Relaxed structures: Mg4CdS5

In Mg4CdS5, every Mg atom was replaced by Be, Zn or Sn. Each began in the structure of Mg4CdS5, and the atoms and the lattice relaxed within its symmetry.

Mg4CdS5 (I-4m2), relaxed in vdW-DF-C09 (SIESTA):
{"group": "I-4m2", "cell": {"a": 4.052, "c": 28.518}, "sites": [["Cd", "2b", 0, 0, 0.5], ["Mg", "4e", 0, 0, 0.1015], ["Mg", "4e", 0, 0, 0.2996], ["S", "2c", 0, 0.5, 0.25], ["S", "4f", 0, 0.5, 0.0528], ["S", "4f", 0, 0.5, 0.6509]]}

Zn4CdS5 (I-4m2), relaxed in PBEsol (VASP):
{"group": "I-4m2", "cell": {"a": 3.842, "c": 27.452}, "sites": [["Cd", "2b", 0, 0, 0.5], ["S", "2c", 0, 0.5, 0.25], ["S", "4f", 0, 0.5, 0.0584], ["S", "4f", 0, 0.5, 0.6541], ["Zn", "4e", 0, 0, 0.1061], ["Zn", "4e", 0, 0, 0.298]]}

Sn4CdS5 (I-4m2), unstable to distortion according to a learned potential, relaxed in vdW-DF-C09 (SIESTA) (doubtful: it relaxed to a cell whose proportions differ from the given one's by over 8%):
{"group": "I-4m2", "cell": {"a": 3.955, "c": 37.191}, "sites": [["Cd", "2b", 0, 0, 0.5], ["S", "2c", 0, 0.5, 0.25], ["S", "4f", 0, 0.5, 0.042], ["S", "4f", 0, 0.5, 0.6469], ["Sn", "4e", 0, 0, 0.0934], ["Sn", "4e", 0, 0, 0.3018]]}
